Relaxed structures: Sn2Ge2S3Se5

One point defect at a time was put into Sn2Ge2S3Se5: Ge vacancy (next to 6 Se); Sn-on-Ge antisite (next to 6 Se); S-on-Sn antisite (next to 3 S and 3 Se). The perfect cell has 36 atoms. Its lattice was held, and the atoms relaxed.

Sn2Ge2S3Se5 (P3m1), relaxed in rVV10 (our DFT code):
{"group": "P3m1", "cell": {"a": 3.76, "c": 23.508}, "sites": [["Ge", "1a", 0, 0, 0.5065], ["Ge", "1a", 0, 0, 0.737], ["S", "1b", "1/3", "2/3", 0.4496], ["S", "1c", "2/3", "1/3", 0.0635], ["S", "1c", "2/3", "1/3", 0.5641], ["Se", "1b", "1/3", "2/3", 0.188], ["Se", "1b", "1/3", "2/3", 0.6725], ["Se", "1b", "1/3", "2/3", 0.9292], ["Se", "1c", "2/3", "1/3", 0.3295], ["Se", "1c", "2/3", "1/3", 0.8016], ["Sn", "1a", 0, 0, 0.2588], ["Sn", "1a", 0, 0, 0.9998]]}

Sn2Ge2S3Se5 (P3m1), relaxed in optB88-vdW (VASP):
{"group": "P3m1", "cell": {"a": 3.717, "c": 23.89}, "sites": [["Ge", "1a", 0, 0, 0.505], ["Ge", "1a", 0, 0, 0.7391], ["S", "1b", "1/3", "2/3", 0.4486], ["S", "1c", "2/3", "1/3", 0.0628], ["S", "1c", "2/3", "1/3", 0.5616], ["Se", "1b", "1/3", "2/3", 0.1883], ["Se", "1b", "1/3", "2/3", 0.6758], ["Se", "1b", "1/3", "2/3", 0.9312], ["Se", "1c", "2/3", "1/3", 0.327], ["Se", "1c", "2/3", "1/3", 0.8027], ["Sn", "1a", 0, 0, 0.0003], ["Sn", "1a", 0, 0, 0.2576]]}

Sn2Ge2S3Se5 (P3m1), relaxed in LDA (CP2K):
{"group": "P3m1", "cell": {"a": 3.64, "c": 22.771}, "sites": [["Ge", "1a", 0, 0, 0.5079], ["Ge", "1a", 0, 0, 0.7338], ["S", "1b", "1/3", "2/3", 0.4504], ["S", "1c", "2/3", "1/3", 0.065], ["S", "1c", "2/3", "1/3", 0.566], ["Se", "1b", "1/3", "2/3", 0.1887], ["Se", "1b", "1/3", "2/3", 0.6692], ["Se", "1b", "1/3", "2/3", 0.9296], ["Se", "1c", "2/3", "1/3", 0.3309], ["Se", "1c", "2/3", "1/3", 0.7985], ["Sn", "1a", 0, 0, 0.0004], ["Sn", "1a", 0, 0, 0.2598]]}

A neutral Ge vacancy (next to 6 Se) in Sn2Ge2S3Se5 (P3m1), 36-atom cell, relaxed in r2SCAN+D3(BJ) (our DFT code):
{"group": "P31m", "cell": {"a": 6.322, "c": 24.225}, "sites": [["Ge", "1a", 0, 0, 0.4793], ["Ge", "2b", "1/3", "2/3", 0.2703], ["Ge", "2b", "1/3", "2/3", 0.4755], ["S", "3c", 0, 0.332, 0.5307], ["S", "3c", 0, 0.5837, 0.4103], ["S", "3c", 0, 0.6663, 0.9478], ["Se", "3c", 0, 0.3329, 0.0762], ["Se", "3c", 0, 0.3332, 0.8055], ["Se", "3c", 0, 0.3424, 0.3432], ["Se", "3c", 0, 0.6666, 0.6706], ["Se", "3c", 0, 0.6775, 0.2238], ["Sn", "1a", 0, 0, 0.0088], ["Sn", "1a", 0, 0, 0.7381], ["Sn", "2b", "1/3", "2/3", 0.009], ["Sn", "2b", "1/3", "2/3", 0.7382]]}

A neutral Ge vacancy (next to 6 Se) in Sn2Ge2S3Se5 (P3m1), 36-atom cell, relaxed in rVV10 (our DFT code):
{"group": "P31m", "cell": {"a": 6.513, "c": 23.508}, "sites": [["Ge", "1a", 0, 0, 0.4846], ["Ge", "2b", "1/3", "2/3", 0.2636], ["Ge", "2b", "1/3", "2/3", 0.4819], ["S", "3c", 0, 0.3282, 0.5382], ["S", "3c", 0, 0.5847, 0.4097], ["S", "3c", 0, 0.6652, 0.9439], ["Se", "3c", 0, 0.3314, 0.0786], ["Se", "3c", 0, 0.3326, 0.8097], ["Se", "3c", 0, 0.3396, 0.343], ["Se", "3c", 0, 0.6662, 0.6677], ["Se", "3c", 0, 0.6792, 0.2159], ["Sn", "1a", 0, 0, 0.0073], ["Sn", "1a", 0, 0, 0.7385], ["Sn", "2b", "1/3", "2/3", 0.0082], ["Sn", "2b", "1/3", "2/3", 0.7391]]}

A neutral Ge vacancy (next to 6 Se) in Sn2Ge2S3Se5 (P3m1), 36-atom cell, relaxed in optB88-vdW (VASP):
{"group": "P31m", "cell": {"a": 6.438, "c": 23.89}, "sites": [["Ge", "1a", 0, 0, 0.5191], ["Ge", "2b", "1/3", "2/3", 0.5204], ["Ge", "2b", "1/3", "2/3", 0.7325], ["S", "3c", 0, 0.3281, 0.4648], ["S", "3c", 0, 0.5856, 0.5901], ["S", "3c", 0, 0.6659, 0.0543], ["Se", "3c", 0, 0.3324, 0.9222], ["Se", "3c", 0, 0.3328, 0.1924], ["Se", "3c", 0, 0.3385, 0.657], ["Se", "3c", 0, 0.6663, 0.3316], ["Se", "3c", 0, 0.6817, 0.7805], ["Sn", "1a", 0, 0, 0.2621], ["Sn", "1a", 0, 0, 0.9918], ["Sn", "2b", "1/3", "2/3", 0.2617], ["Sn", "2b", "1/3", "2/3", 0.9913]]}

A neutral Ge vacancy (next to 6 Se) in Sn2Ge2S3Se5 (P3m1), 36-atom cell, relaxed in LDA (CP2K):
{"group": "P31m", "cell": {"a": 6.305, "c": 22.771}, "sites": [["Ge", "1a", 0, 0, 0.5172], ["Ge", "2b", "1/3", "2/3", 0.5195], ["Ge", "2b", "1/3", "2/3", 0.7316], ["S", "3c", 0, 0.3276, 0.4625], ["S", "3c", 0, 0.5938, 0.5887], ["S", "3c", 0, 0.6657, 0.0571], ["Se", "3c", 0, 0.3321, 0.9214], ["Se", "3c", 0, 0.3326, 0.1919], ["Se", "3c", 0, 0.3337, 0.6568], ["Se", "3c", 0, 0.6662, 0.3343], ["Se", "3c", 0, 0.6826, 0.7803], ["Sn", "1a", 0, 0, 0.2632], ["Sn", "1a", 0, 0, 0.9926], ["Sn", "2b", "1/3", "2/3", 0.2627], ["Sn", "2b", "1/3", "2/3", 0.992]]}

A neutral Sn-on-Ge antisite (next to 6 Se) in Sn2Ge2S3Se5 (P3m1), 36-atom cell, relaxed in r2SCAN+D3(BJ) (our DFT code):
{"group": "P31m", "cell": {"a": 6.322, "c": 24.225}, "sites": [["Ge", "1a", 0, 0, 0.4981], ["Ge", "2b", "1/3", "2/3", 0.258], ["Ge", "2b", "1/3", "2/3", 0.4981], ["S", "3c", 0, 0.3344, 0.5524], ["S", "3c", 0, 0.6661, 0.9374], ["S", "3c", 0, 0.6682, 0.4438], ["Se", "3c", 0, 0.3325, 0.0652], ["Se", "3c", 0, 0.3334, 0.8109], ["Se", "3c", 0, 0.3493, 0.3206], ["Se", "3c", 0, 0.6507, 0.1952], ["Se", "3c", 0, 0.6668, 0.6765], ["Sn", "1a", 0, 0, 0.258], ["Sn", "1a", 0, 0, 0.7438], ["Sn", "1a", 0, 0, 0.9979], ["Sn", "2b", "1/3", "2/3", 0.7437], ["Sn", "2b", "1/3", "2/3", 0.9983]]}

A neutral Sn-on-Ge antisite (next to 6 Se) in Sn2Ge2S3Se5 (P3m1), 36-atom cell, relaxed in rVV10 (our DFT code):
{"group": "P31m", "cell": {"a": 6.513, "c": 23.508}, "sites": [["Ge", "1a", 0, 0, 0.4965], ["Ge", "2b", "1/3", "2/3", 0.2614], ["Ge", "2b", "1/3", "2/3", 0.4969], ["S", "3c", 0, 0.3355, 0.5537], ["S", "3c", 0, 0.6656, 0.9346], ["S", "3c", 0, 0.6704, 0.4394], ["Se", "3c", 0, 0.3316, 0.0687], ["Se", "3c", 0, 0.3336, 0.8123], ["Se", "3c", 0, 0.3474, 0.3275], ["Se", "3c", 0, 0.6511, 0.1948], ["Se", "3c", 0, 0.6671, 0.6709], ["Sn", "1a", 0, 0, 0.2611], ["Sn", "1a", 0, 0, 0.7417], ["Sn", "1a", 0, 0, 0.9977], ["Sn", "2b", "1/3", "2/3", 0.7416], ["Sn", "2b", "1/3", "2/3", 0.9985]]}

A neutral Sn-on-Ge antisite (next to 6 Se) in Sn2Ge2S3Se5 (P3m1), 36-atom cell, relaxed in optB88-vdW (VASP):
{"group": "P31m", "cell": {"a": 6.438, "c": 23.89}, "sites": [["Ge", "1a", 0, 0, 0.5025], ["Ge", "2b", "1/3", "2/3", 0.5025], ["Ge", "2b", "1/3", "2/3", 0.7399], ["S", "3c", 0, 0.335, 0.4461], ["S", "3c", 0, 0.6658, 0.0644], ["S", "3c", 0, 0.6692, 0.559], ["Se", "3c", 0, 0.332, 0.9329], ["Se", "3c", 0, 0.3335, 0.1884], ["Se", "3c", 0, 0.3475, 0.6749], ["Se", "3c", 0, 0.6517, 0.8052], ["Se", "3c", 0, 0.6669, 0.3269], ["Sn", "1a", 0, 0, 0.0023], ["Sn", "1a", 0, 0, 0.2576], ["Sn", "1a", 0, 0, 0.74], ["Sn", "2b", "1/3", "2/3", 0.0017], ["Sn", "2b", "1/3", "2/3", 0.2577]]}

A neutral Sn-on-Ge antisite (next to 6 Se) in Sn2Ge2S3Se5 (P3m1), 36-atom cell, relaxed in LDA (CP2K):
{"group": "P31m", "cell": {"a": 6.305, "c": 22.771}, "sites": [["Ge", "1a", 0, 0, 0.5035], ["Ge", "2b", "1/3", "2/3", 0.5035], ["Ge", "2b", "1/3", "2/3", 0.7367], ["S", "3c", 0, 0.3357, 0.4459], ["S", "3c", 0, 0.6656, 0.0669], ["S", "3c", 0, 0.6705, 0.5614], ["Se", "3c", 0, 0.3316, 0.9317], ["Se", "3c", 0, 0.3336, 0.1881], ["Se", "3c", 0, 0.3476, 0.6705], ["Se", "3c", 0, 0.6497, 0.8036], ["Se", "3c", 0, 0.6671, 0.3301], ["Sn", "1a", 0, 0, 0.0029], ["Sn", "1a", 0, 0, 0.2589], ["Sn", "1a", 0, 0, 0.7374], ["Sn", "2b", "1/3", "2/3", 0.0021], ["Sn", "2b", "1/3", "2/3", 0.2591]]}

A neutral S-on-Sn antisite (next to 3 S and 3 Se) in Sn2Ge2S3Se5 (P3m1), 36-atom cell, relaxed in r2SCAN+D3(BJ) (our DFT code):
{"group": "P31m", "cell": {"a": 6.322, "c": 24.225}, "sites": [["Ge", "1a", 0, 0, 0.2571], ["Ge", "1a", 0, 0, 0.4968], ["Ge", "2b", "1/3", "2/3", 0.2576], ["Ge", "2b", "1/3", "2/3", 0.4967], ["S", "1a", 0, 0, 0.0113], ["S", "3c", 0, 0.3332, 0.551], ["S", "3c", 0, 0.6664, 0.4423], ["S", "3c", 0, 0.673, 0.9395], ["Se", "3c", 0, 0.3159, 0.0656], ["Se", "3c", 0, 0.3318, 0.3181], ["Se", "3c", 0, 0.3332, 0.8119], ["Se", "3c", 0, 0.6639, 0.1963], ["Se", "3c", 0, 0.6665, 0.6773], ["Sn", "1a", 0, 0, 0.7446], ["Sn", "2b", "1/3", "2/3", 0.7447], ["Sn", "2b", "1/3", "2/3", 0.993]]}

A neutral S-on-Sn antisite (next to 3 S and 3 Se) in Sn2Ge2S3Se5 (P3m1), 36-atom cell, relaxed in rVV10 (our DFT code):
{"group": "P31m", "cell": {"a": 6.513, "c": 23.508}, "sites": [["Ge", "1a", 0, 0, 0.2591], ["Ge", "1a", 0, 0, 0.4945], ["Ge", "2b", "1/3", "2/3", 0.2613], ["Ge", "2b", "1/3", "2/3", 0.4938], ["S", "1a", 0, 0, 0.0176], ["S", "3c", 0, 0.3315, 0.5511], ["S", "3c", 0, 0.6645, 0.4365], ["S", "3c", 0, 0.6695, 0.9375], ["Se", "3c", 0, 0.3171, 0.0715], ["Se", "3c", 0, 0.3285, 0.3248], ["Se", "3c", 0, 0.3314, 0.8135], ["Se", "3c", 0, 0.6587, 0.1955], ["Se", "3c", 0, 0.6649, 0.6716], ["Sn", "1a", 0, 0, 0.7419], ["Sn", "2b", "1/3", "2/3", 0.743], ["Sn", "2b", "1/3", "2/3", 0.9923]]}

A neutral S-on-Sn antisite (next to 3 S and 3 Se) in Sn2Ge2S3Se5 (P3m1), 36-atom cell, relaxed in optB88-vdW (VASP):
{"group": "P31m", "cell": {"a": 6.438, "c": 23.89}, "sites": [["Ge", "1a", 0, 0, 0.505], ["Ge", "1a", 0, 0, 0.7422], ["Ge", "2b", "1/3", "2/3", 0.5051], ["Ge", "2b", "1/3", "2/3", 0.7408], ["S", "1a", 0, 0, 0.9884], ["S", "3c", 0, 0.3328, 0.4486], ["S", "3c", 0, 0.6657, 0.5617], ["S", "3c", 0, 0.6718, 0.0612], ["Se", "3c", 0, 0.3161, 0.9313], ["Se", "3c", 0, 0.3301, 0.6781], ["Se", "3c", 0, 0.3331, 0.1865], ["Se", "3c", 0, 0.6613, 0.805], ["Se", "3c", 0, 0.6663, 0.3255], ["Sn", "1a", 0, 0, 0.256], ["Sn", "2b", "1/3", "2/3", 0.0056], ["Sn", "2b", "1/3", "2/3", 0.2559]]}

A neutral S-on-Sn antisite (next to 3 S and 3 Se) in Sn2Ge2S3Se5 (P3m1), 36-atom cell, relaxed in LDA (CP2K):
{"group": "P31m", "cell": {"a": 6.305, "c": 22.771}, "sites": [["Ge", "1a", 0, 0, 0.5073], ["Ge", "1a", 0, 0, 0.7376], ["Ge", "2b", "1/3", "2/3", 0.5073], ["Ge", "2b", "1/3", "2/3", 0.7363], ["S", "1a", 0, 0, 0.9946], ["S", "3c", 0, 0.3325, 0.4497], ["S", "3c", 0, 0.6653, 0.5654], ["S", "3c", 0, 0.6759, 0.0631], ["Se", "3c", 0, 0.3131, 0.9307], ["Se", "3c", 0, 0.3309, 0.6721], ["Se", "3c", 0, 0.3339, 0.1864], ["Se", "3c", 0, 0.6621, 0.8016], ["Se", "3c", 0, 0.6668, 0.3288], ["Sn", "1a", 0, 0, 0.2575], ["Sn", "2b", "1/3", "2/3", 0.0035], ["Sn", "2b", "1/3", "2/3", 0.2576]]}
